Computed properties of BiSbSe4 (P-6m2)

This crystal was derived from BiTaSe4 (P-6m2; itself made from MoSe2 by substitution) by replacing Ta by Sb.

Method
The geometry is from PBE+D3(BJ) (VASP, 450 eV cutoff) under symmetry constraints.

Computing times, on virtual CPUs of a shared server
Method | k-points | One run
PBE+D3(BJ) (VASP) | 12×12×3 | 74 s on 1 CPU
SCAN (VASP) | 12×12×3 | 3.7 min on 1 CPU
One run is the wall time to compute the 6-atom cell from scratch, at fixed geometry with those k-points, plus any analysis of its bands, orbitals and charges, which differs between methods.

The cell's proportions changed by 25% as it relaxed. A machine-learned potential finds that this structure, once disturbed, distorts and gains at least 77 meV per atom. The density of states is a broadened average over interpolated bands, and can be 20% or more from the value at the Fermi level itself.

Structure
Hexagonal, P-6m2 (No. 187), with a = 3.913 Å, c = 11.681 Å
Se 2h (1/3, 2/3, 0.3485), 2i (2/3, 1/3, 0.1585)
Sb 1f (2/3, 1/3, 1/2)
Bi 1c (1/3, 2/3, 0)

Properties
Method | Formation energy (eV/atom) | Volume per atom (Å³) | Density of states at E_F (states/eV per atom)
PBE+D3(BJ) | −0.030 | 25.81 | 0.68

It has no band gap in PBE+D3(BJ), and the states at the Fermi level are mainly Se p.